Relaxed structures: Ga2AlAs2Sb

In Ga2AlAs2Sb, every Sb atom was replaced by P or Bi. Each began in the structure of Ga2AlAs2Sb, and the atoms and the lattice relaxed within its symmetry.

Ga2AlAs2Bi (I-4m2), held on the lattice of Ga2AlAs2Sb, relaxed in PBE (VASP):
{"group": "I-4m2", "cell": {"a": 4.181, "c": 17.61}, "sites": [["Al", "2a", 0, 0, 0], ["As", "4f", 0, 0.5, 0.0765], ["Bi", "2d", 0, 0.5, 0.75], ["Ga", "4e", 0, 0, 0.3453]]}
